SnZn4S3Se2 (Imm2)

This crystal was derived from PbCd4S3Se2 (Imm2; itself made from CdS by substitution) by replacing Cd by Zn, then replacing Pb by Sn.

We optimised the atoms and lattice with plane-wave HSE06 in our DFT code, keeping the symmetry. We then ran r2SCAN+SOC (our DFT code) and the hybrid HSEsol+SOC (our DFT code) on the result. For comparison we relaxed it with r2SCAN (our DFT code).

Computing times, on virtual CPUs of a shared AMD EPYC server
Method | k-points | One run
HSE06 (our DFT code) | 7×7×7 | 88 s on 12 CPUs
r2SCAN (our DFT code) | 7×7×7 | 2.6 min on 1 CPU
r2SCAN+SOC (our DFT code) | 7×7×7 | 2 min on 4 CPUs
HSEsol+SOC (our DFT code) | 4×4×4 | 4 min on 8 CPUs
One run is the wall time to compute the 10-atom cell from scratch, at fixed geometry with those k-points, plus any analysis of its bands, orbitals and charges, which differs between methods.

A machine-learned potential finds that this structure, once disturbed, distorts and gains at least 43 meV per atom. The formation energy's elemental references include the S8 molecule. HSEsol is HSE06's screened hybrid on PBEsol in place of PBE.

The crystal is orthorhombic (Imm2). Its primitive cell in extended XYZ format, in Å:
10
Lattice="0 -4.0001 0 -3.9543 0 0 1.9772 -2 -14.8684" pbc="T T T"
S -1.977 -4 -10.462
S -1.977 -4 -4.977
S 0 -2 -13.056
Se 0 -2 -7.718
Se 0 -2 -0.94
Zn -1.977 -2 -14.361
Zn 0 -4 -11.768
Zn -1.977 -2 -9.17
Zn 0 -4 -6.285
Sn -1.977 -2 -3.04

Sn has 2 S at 2.78 and 2 Se at 2.88 Å.

At 0 K, the machine-learned potential PET-OMat-S finds a vibration that is very soft or unstable.

Property | Method and value
Band gap (eV) | HSE06 gives 1.39, r2SCAN gives 0.93, r2SCAN+SOC gives 0.92, HSEsol+SOC gives 1.24
Formation energy (eV/atom) | HSE06 gives −0.716, r2SCAN gives −0.727
Volume per atom (Å³) | HSE06 gives 23.52, r2SCAN gives 23.11
Harmonic-mean electron mass (m_e) | r2SCAN gives 1.485
Harmonic-mean hole mass (m_e) | r2SCAN gives 1.07

In HSE06 the gap is indirect. VdW-DF2 in the program VASP disagrees on the harmonic-mean electron mass, giving 0.551 m_e.